Relaxed structures: InGa2PAs2

In InGa2PAs2, every P atom was replaced by N or Sb. Each began in the structure of InGa2PAs2, and the atoms and the lattice relaxed within its symmetry.

InGa2PAs2 (Cm), relaxed in PBEsol (VASP):
{"group": "Cm", "cell": {"a": 13.428, "b": 4.035, "c": 5.743, "beta": 115.16}, "sites": [["As", "2a", 0.167, 0, 0.389], ["As", "2a", 0.491, 0, 0.7529], ["Ga", "2a", 0.336, 0, 0.3256], ["Ga", "2a", 0.4932, 0.5, 0.9996], ["In", "2a", 0.1711, 0.5, 0.6776], ["P", "2a", 0.3417, 0.5, 0.1052]]}

InGa2PAs2 (Cm), relaxed in LDA (our DFT code):
{"group": "Cm", "cell": {"a": 13.295, "b": 3.995, "c": 5.686, "beta": 115.17}, "sites": [["As", "2a", 0.167, 0, 0.389], ["As", "2a", 0.491, 0, 0.7529], ["Ga", "2a", 0.336, 0, 0.3259], ["Ga", "2a", 0.4935, 0.5, 0.9996], ["In", "2a", 0.1709, 0.5, 0.6774], ["P", "2a", 0.3417, 0.5, 0.1053]]}

InGa2NAs2 (Cm), relaxed in PBEsol (VASP):
{"group": "Cm", "cell": {"a": 12.757, "b": 3.781, "c": 5.382, "beta": 114.03}, "sites": [["As", "2a", 0.1674, 0, 0.3808], ["As", "2a", 0.4878, 0, 0.7447], ["Ga", "2a", 0.338, 0, 0.2807], ["Ga", "2a", 0.474, 0.5, 0.0105], ["In", "2a", 0.1899, 0.5, 0.7259], ["N", "2a", 0.343, 0.5, 0.1075]]}

InGa2SbAs2 (Cm), relaxed in r2SCAN (our DFT code):
{"group": "Cm", "cell": {"a": 13.944, "b": 4.217, "c": 5.985, "beta": 115.15}, "sites": [["As", "2a", 0.1658, 0, 0.9406], ["As", "2a", 0.4941, 0, 0.2311], ["Ga", "2a", 0.0059, 0, 0.0165], ["Ga", "2a", 0.3352, 0, 0.3127], ["In", "2a", 0.1581, 0.5, 0.6696], ["Sb", "2a", 0.3409, 0.5, 0.5796]]}

InGa2SbAs2 (Cm), relaxed in PBEsol (VASP):
{"group": "Cm", "cell": {"a": 13.912, "b": 4.208, "c": 5.97, "beta": 115.14}, "sites": [["As", "2a", 0.1658, 0, 0.94], ["As", "2a", 0.4942, 0, 0.2312], ["Ga", "2a", 0.0059, 0, 0.0169], ["Ga", "2a", 0.3352, 0, 0.3128], ["In", "2a", 0.1581, 0.5, 0.6692], ["Sb", "2a", 0.3408, 0.5, 0.58]]}

InGa2SbAs2 (Cm), relaxed in LDA (our DFT code):
{"group": "Cm", "cell": {"a": 13.763, "b": 4.162, "c": 5.905, "beta": 115.15}, "sites": [["As", "2a", 0.1658, 0, 0.94], ["As", "2a", 0.4942, 0, 0.2311], ["Ga", "2a", 0.0059, 0, 0.017], ["Ga", "2a", 0.3351, 0, 0.3127], ["In", "2a", 0.1581, 0.5, 0.6691], ["Sb", "2a", 0.3409, 0.5, 0.58]]}
